Crystal record: Ta6TiSiC4 (P-6m2)

Ta6TiSiC4 was built from Ta6AlSiC4 (P-6m2; itself made from Ta3AlC2 by substitution) by replacing Al by Ti.

Method
PBE: plane-wave DFT (VASP), gave the structure
MACE-MPA-0: machine-learned potential, relaxed for itself

Computing times, on virtual CPUs of a shared server
Method | k-points | One run
PBE (VASP) | 13×13×2 | 3.9 min on 2 CPUs
MACE-MPA-0 | n/a | under 1 s on 1 CPU
One run is the wall time to compute the 12-atom cell from scratch, at fixed geometry with those k-points, plus any analysis of its bands, orbitals and charges, which differs between methods.

The density of states is a broadened average over interpolated bands, and can be 20% or more from the value at the Fermi level itself. The formation energy's elemental references include diamond-cubic C.

Structure
The crystal is hexagonal (P-6m2). Its primitive cell in POSCAR format:
Ta6TiSiC4
1.0
3.1276 0 0
-1.5638 2.7086 0
0 0 18.9958
C Ti Si Ta
4 1 1 6
Direct
0.6667 0.3333 0.1702
0.6667 0.3333 0.8298
0.3333 0.6667 0.3088
0.3333 0.6667 0.6912
0 0 0.5
0 0 0
0.3333 0.6667 0.8953
0.6667 0.3333 0.3746
0.3333 0.6667 0.1047
0.6667 0.3333 0.6254
0 0 0.2396
0 0 0.7604

Properties
Property | Method and value
Formation energy (eV/atom) | PBE gives −0.516, MACE-MPA-0 gives −0.518
Volume per atom (Å³) | PBE gives 13.41, MACE-MPA-0 gives 13.19
Bulk modulus (GPa) | MACE-MPA-0 gives 264
Density of states within 0.4 eV of E_F (states/eV per atom) | PBE gives 0.58

It has no band gap in PBE, and the states at the Fermi level are mainly Ta d and Ti d.

Stability
At 0 K, MACE-MPA-0 finds no imaginary vibration in a supercell of 48 atoms.